Relaxed structures: Ta3WC2

In Ta3WC2, every W atom was replaced by V, Nb or Mo. Each began in the structure of Ta3WC2, and the atoms and the lattice relaxed within its symmetry.

Ta3WC2 (P3m1), relaxed in RPBE (VASP):
{"group": "P3m1", "cell": {"a": 3.125, "c": 9.787}, "sites": [["C", "1a", 0, 0, 0.506], ["C", "1a", 0, 0, 0.9967], ["Ta", "1b", "1/3", "2/3", 0.1254], ["Ta", "1c", "2/3", "1/3", 0.378], ["Ta", "1c", "2/3", "1/3", 0.8684], ["W", "1b", "1/3", "2/3", 0.6254]]}

Ta3VC2 (P3m1), relaxed in PBEsol (our DFT code):
{"group": "P3m1", "cell": {"a": 3.052, "c": 9.607}, "sites": [["C", "1a", 0, 0, 0.5121], ["C", "1a", 0, 0, 0.9949], ["Ta", "1b", "1/3", "2/3", 0.126], ["Ta", "1c", "2/3", "1/3", 0.3804], ["Ta", "1c", "2/3", "1/3", 0.8639], ["V", "1b", "1/3", "2/3", 0.6227]]}

Ta3VC2 (P3m1), relaxed in RPBE (VASP):
{"group": "P3m1", "cell": {"a": 3.096, "c": 9.741}, "sites": [["C", "1a", 0, 0, 0.5113], ["C", "1a", 0, 0, 0.9952], ["Ta", "1b", "1/3", "2/3", 0.126], ["Ta", "1c", "2/3", "1/3", 0.3803], ["Ta", "1c", "2/3", "1/3", 0.8646], ["V", "1b", "1/3", "2/3", 0.6226]]}

Ta3NbC2 (P3m1), relaxed in PBEsol (our DFT code):
{"group": "P3m1", "cell": {"a": 3.099, "c": 9.858}, "sites": [["C", "1a", 0, 0, 0.0005], ["C", "1a", 0, 0, 0.4988], ["Nb", "1b", "1/3", "2/3", 0.6258], ["Ta", "1b", "1/3", "2/3", 0.1268], ["Ta", "1c", "2/3", "1/3", 0.3737], ["Ta", "1c", "2/3", "1/3", 0.8743]]}

Ta3NbC2 (P3m1), relaxed in RPBE (VASP):
{"group": "P3m1", "cell": {"a": 3.14, "c": 9.982}, "sites": [["C", "1a", 0, 0, 0.0005], ["C", "1a", 0, 0, 0.4991], ["Nb", "1b", "1/3", "2/3", 0.6255], ["Ta", "1b", "1/3", "2/3", 0.1267], ["Ta", "1c", "2/3", "1/3", 0.3739], ["Ta", "1c", "2/3", "1/3", 0.8743]]}

Ta3MoC2 (P3m1), relaxed in RPBE (VASP):
{"group": "P3m1", "cell": {"a": 3.127, "c": 9.783}, "sites": [["C", "1a", 0, 0, 0.5061], ["C", "1a", 0, 0, 0.997], ["Mo", "1b", "1/3", "2/3", 0.6241], ["Ta", "1b", "1/3", "2/3", 0.1256], ["Ta", "1c", "2/3", "1/3", 0.3787], ["Ta", "1c", "2/3", "1/3", 0.8685]]}
